Relaxed structures: InBi

In InBi, one In atom in 18 was replaced by Ge, Sn or Hg. All runs used one cell of 36 atoms, in which the atoms and the lattice relaxed.

InBi (P-6m2), relaxed in r2SCAN (our DFT code):
{"group": "P-6m2", "cell": {"a": 3.461, "c": 5.684}, "sites": [["Bi", "1d", "1/3", "2/3", 0.5], ["In", "1a", 0, 0, 0]]}

InBi (P-6m2), relaxed in PBEsol (our DFT code):
{"group": "P-6m2", "cell": {"a": 3.427, "c": 5.576}, "sites": [["Bi", "1d", "1/3", "2/3", 0.5], ["In", "1a", 0, 0, 0]]}

InBi (P-6m2), relaxed in r2SCAN+SOC (our DFT code):
{"group": "P-6m2", "cell": {"a": 3.397, "c": 6.019}, "sites": [["Bi", "1d", "1/3", "2/3", 0.5], ["In", "1a", 0, 0, 0]]}

InBi (P-6m2), relaxed in HSE06 (our DFT code):
{"group": "P-6m2", "cell": {"a": 3.456, "c": 5.663}, "sites": [["Bi", "1d", "1/3", "2/3", 0.5], ["In", "1a", 0, 0, 0]]}

InBi (P-6m2), relaxed in LDA (CP2K):
{"group": "P-6m2", "cell": {"a": 3.398, "c": 5.593}, "sites": [["Bi", "1f", "2/3", "1/3", 0.5], ["In", "1a", 0, 0, 0]]}

Ge substituting for In in InBi (P-6m2), 1 in 18, relaxed in r2SCAN (our DFT code):
{"group": "P-6m2", "cell": {"a": 10.337, "c": 11.513}, "sites": [["Bi", "6n", 0.1108, 0.5554, 0.2614], ["Bi", "6n", 0.1125, 0.2251, 0.2101], ["Bi", "6n", 0.4377, 0.2188, 0.2754], ["Ge", "1a", 0, 0, 0], ["In", "1b", 0, 0, 0.5], ["In", "1c", "1/3", "2/3", 0], ["In", "1d", "1/3", "2/3", 0.5], ["In", "1e", "2/3", "1/3", 0], ["In", "1f", "2/3", "1/3", 0.5], ["In", "6l", 0.3517, 0.0138, 0], ["In", "6m", 0.0074, 0.3224, 0.5]]}

Ge substituting for In in InBi (P-6m2), 1 in 18, relaxed in PBEsol (our DFT code):
{"group": "P-6m2", "cell": {"a": 10.235, "c": 11.2}, "sites": [["Bi", "6n", 0.1099, 0.2198, 0.2285], ["Bi", "6n", 0.1123, 0.5562, 0.2547], ["Bi", "6n", 0.4435, 0.2218, 0.2609], ["Ge", "1a", 0, 0, 0], ["In", "1b", 0, 0, 0.5], ["In", "1c", "1/3", "2/3", 0], ["In", "1d", "1/3", "2/3", 0.5], ["In", "1e", "2/3", "1/3", 0], ["In", "1f", "2/3", "1/3", 0.5], ["In", "6l", 0.3405, 0.0068, 0], ["In", "6m", 0.0048, 0.33, 0.5]]}

Ge substituting for In in InBi (P-6m2), 1 in 18, relaxed in r2SCAN+SOC (our DFT code):
{"group": "P-6m2", "cell": {"a": 10.528, "c": 11.346}, "sites": [["Bi", "6n", 0.1052, 0.5526, 0.2648], ["Bi", "6n", 0.1153, 0.2306, 0.2001], ["Bi", "6n", 0.4304, 0.2152, 0.2823], ["Ge", "1a", 0, 0, 0], ["In", "1b", 0, 0, 0.5], ["In", "1c", "1/3", "2/3", 0], ["In", "1d", "1/3", "2/3", 0.5], ["In", "1e", "2/3", "1/3", 0], ["In", "1f", "2/3", "1/3", 0.5], ["In", "6l", 0.3611, 0.0215, 0], ["In", "6m", 0.0117, 0.3179, 0.5]]}

Ge substituting for In in InBi (P-6m2), 1 in 18, relaxed in HSE06 (our DFT code):
{"group": "P-6m2", "cell": {"a": 10.277, "c": 11.507}, "sites": [["Bi", "6n", 0.1095, 0.2191, 0.2218], ["Bi", "6n", 0.114, 0.557, 0.2549], ["Bi", "6n", 0.4438, 0.2219, 0.2676], ["Ge", "1a", 0, 0, 0], ["In", "1b", 0, 0, 0.5], ["In", "1c", "1/3", "2/3", 0], ["In", "1d", "1/3", "2/3", 0.5], ["In", "1e", "2/3", "1/3", 0], ["In", "1f", "2/3", "1/3", 0.5], ["In", "6l", 0.3424, 0.0089, 0], ["In", "6m", 0.0051, 0.3287, 0.5]]}

Ge substituting for In in InBi (P-6m2), 1 in 18, relaxed in LDA (CP2K):
{"group": "P-6m2", "cell": {"a": 10.176, "c": 11.196}, "sites": [["Bi", "6n", 0.1108, 0.2215, 0.2228], ["Bi", "6n", 0.1114, 0.5557, 0.2552], ["Bi", "6n", 0.4416, 0.2208, 0.2668], ["Ge", "1a", 0, 0, 0], ["In", "1b", 0, 0, 0.5], ["In", "1c", "1/3", "2/3", 0], ["In", "1d", "1/3", "2/3", 0.5], ["In", "1e", "2/3", "1/3", 0], ["In", "1f", "2/3", "1/3", 0.5], ["In", "6l", 0.3453, 0.0107, 0], ["In", "6m", 0.0069, 0.3282, 0.5]]}

Sn substituting for In in InBi (P-6m2), 1 in 18, relaxed in r2SCAN (our DFT code):
{"group": "P-6m2", "cell": {"a": 10.385, "c": 11.495}, "sites": [["Bi", "6n", 0.1069, 0.5534, 0.2578], ["Bi", "6n", 0.1169, 0.2338, 0.2188], ["Bi", "6n", 0.4346, 0.2173, 0.2761], ["In", "1b", 0, 0, 0.5], ["In", "1c", "1/3", "2/3", 0], ["In", "1d", "1/3", "2/3", 0.5], ["In", "1e", "2/3", "1/3", 0], ["In", "1f", "2/3", "1/3", 0.5], ["In", "6l", 0.3522, 0.0158, 0], ["In", "6m", 0.0088, 0.3241, 0.5], ["Sn", "1a", 0, 0, 0]]}

Sn substituting for In in InBi (P-6m2), 1 in 18, relaxed in PBEsol (our DFT code):
{"group": "P-6m2", "cell": {"a": 10.29, "c": 11.129}, "sites": [["Bi", "6n", 0.1111, 0.2221, 0.2483], ["Bi", "6n", 0.1118, 0.5559, 0.2487], ["Bi", "6n", 0.4443, 0.2222, 0.2523], ["In", "1b", 0, 0, 0.5], ["In", "1c", "1/3", "2/3", 0], ["In", "1d", "1/3", "2/3", 0.5], ["In", "1e", "2/3", "1/3", 0], ["In", "1f", "2/3", "1/3", 0.5], ["In", "6l", 0.3339, 0.0017, 0], ["In", "6m", 0.0015, 0.3354, 0.5], ["Sn", "1a", 0, 0, 0]]}

Sn substituting for In in InBi (P-6m2), 1 in 18, relaxed in r2SCAN+SOC (our DFT code):
{"group": "P-6m2", "cell": {"a": 10.53, "c": 11.429}, "sites": [["Bi", "6n", 0.1051, 0.5525, 0.2568], ["Bi", "6n", 0.1187, 0.2374, 0.2116], ["Bi", "6n", 0.4297, 0.2149, 0.2837], ["In", "1b", 0, 0, 0.5], ["In", "1c", "1/3", "2/3", 0], ["In", "1d", "1/3", "2/3", 0.5], ["In", "1e", "2/3", "1/3", 0], ["In", "1f", "2/3", "1/3", 0.5], ["In", "6l", 0.3579, 0.021, 0], ["In", "6m", 0.0133, 0.3233, 0.5], ["Sn", "1a", 0, 0, 0]]}

Sn substituting for In in InBi (P-6m2), 1 in 18, relaxed in HSE06 (our DFT code):
{"group": "P-6m2", "cell": {"a": 10.309, "c": 11.515}, "sites": [["Bi", "6n", 0.1099, 0.5549, 0.2459], ["Bi", "6n", 0.113, 0.2259, 0.2318], ["Bi", "6n", 0.4386, 0.2193, 0.2711], ["In", "1b", 0, 0, 0.5], ["In", "1c", "1/3", "2/3", 0], ["In", "1d", "1/3", "2/3", 0.5], ["In", "1e", "2/3", "1/3", 0], ["In", "1f", "2/3", "1/3", 0.5], ["In", "6l", 0.3442, 0.012, 0], ["In", "6m", 0.0083, 0.3346, 0.5], ["Sn", "1a", 0, 0, 0]]}

Sn substituting for In in InBi (P-6m2), 1 in 18, relaxed in LDA (CP2K):
{"group": "P-6m2", "cell": {"a": 10.193, "c": 11.212}, "sites": [["Bi", "6n", 0.1104, 0.5552, 0.2405], ["Bi", "6n", 0.1115, 0.2231, 0.2436], ["Bi", "6n", 0.4422, 0.2211, 0.2655], ["In", "1b", 0, 0, 0.5], ["In", "1c", "1/3", "2/3", 0], ["In", "1d", "1/3", "2/3", 0.5], ["In", "1e", "2/3", "1/3", 0], ["In", "1f", "2/3", "1/3", 0.5], ["In", "6l", 0.3391, 0.0097, 0], ["In", "6m", 0.0086, 0.3395, 0.5], ["Sn", "1a", 0, 0, 0]]}

Hg substituting for In in InBi (P-6m2), 1 in 18, relaxed in r2SCAN (our DFT code):
{"group": "P-6m2", "cell": {"a": 10.355, "c": 11.586}, "sites": [["Bi", "6n", 0.1046, 0.5523, 0.2688], ["Bi", "6n", 0.1144, 0.2288, 0.2747], ["Bi", "6n", 0.4271, 0.2135, 0.212], ["Hg", "1a", 0, 0, 0], ["In", "1b", 0, 0, 0.5], ["In", "1c", "1/3", "2/3", 0], ["In", "1d", "1/3", "2/3", 0.5], ["In", "1e", "2/3", "1/3", 0], ["In", "1f", "2/3", "1/3", 0.5], ["In", "6l", 0.0181, 0.3409, 0], ["In", "6m", 0.349, 0.019, 0.5]]}

Hg substituting for In in InBi (P-6m2), 1 in 18, relaxed in PBEsol (our DFT code):
{"group": "P-6m2", "cell": {"a": 10.248, "c": 11.193}, "sites": [["Bi", "6n", 0.1097, 0.5549, 0.2529], ["Bi", "6n", 0.1117, 0.2233, 0.2504], ["Bi", "6n", 0.4421, 0.221, 0.2465], ["Hg", "1a", 0, 0, 0], ["In", "1b", 0, 0, 0.5], ["In", "1c", "1/3", "2/3", 0], ["In", "1d", "1/3", "2/3", 0.5], ["In", "1e", "2/3", "1/3", 0], ["In", "1f", "2/3", "1/3", 0.5], ["In", "6l", 0.0025, 0.3326, 0], ["In", "6m", 0.3329, 0.0016, 0.5]]}

Hg substituting for In in InBi (P-6m2), 1 in 18, relaxed in r2SCAN+SOC (our DFT code):
{"group": "P-6m2", "cell": {"a": 10.496, "c": 11.534}, "sites": [["Bi", "6n", 0.103, 0.5515, 0.2738], ["Bi", "6n", 0.116, 0.232, 0.2776], ["Bi", "6n", 0.4227, 0.2113, 0.2069], ["Hg", "1a", 0, 0, 0], ["In", "1b", 0, 0, 0.5], ["In", "1c", "1/3", "2/3", 0], ["In", "1d", "1/3", "2/3", 0.5], ["In", "1e", "2/3", "1/3", 0], ["In", "1f", "2/3", "1/3", 0.5], ["In", "6l", 0.0234, 0.3456, 0], ["In", "6m", 0.3538, 0.026, 0.5]]}

Hg substituting for In in InBi (P-6m2), 1 in 18, relaxed in HSE06 (our DFT code):
{"group": "P-6m2", "cell": {"a": 10.286, "c": 11.541}, "sites": [["Bi", "6n", 0.1086, 0.5543, 0.2592], ["Bi", "6n", 0.1131, 0.2262, 0.2667], ["Bi", "6n", 0.4362, 0.2181, 0.2278], ["Hg", "1a", 0, 0, 0], ["In", "1b", 0, 0, 0.5], ["In", "1c", "1/3", "2/3", 0], ["In", "1d", "1/3", "2/3", 0.5], ["In", "1e", "2/3", "1/3", 0], ["In", "1f", "2/3", "1/3", 0.5], ["In", "6l", 0.0096, 0.3352, 0], ["In", "6m", 0.343, 0.0118, 0.5]]}

Hg substituting for In in InBi (P-6m2), 1 in 18, relaxed in LDA (CP2K):
{"group": "P-6m2", "cell": {"a": 10.154, "c": 11.274}, "sites": [["Bi", "6n", 0.1097, 0.5548, 0.2523], ["Bi", "6n", 0.1126, 0.2251, 0.2663], ["Bi", "6n", 0.4396, 0.2198, 0.2317], ["Hg", "1a", 0, 0, 0], ["In", "1b", 0, 0, 0.5], ["In", "1c", "1/3", "2/3", 0], ["In", "1d", "1/3", "2/3", 0.5], ["In", "1e", "2/3", "1/3", 0], ["In", "1f", "2/3", "1/3", 0.5], ["In", "6l", 0.0079, 0.3282, 0], ["In", "6m", 0.3427, 0.0098, 0.5]]}
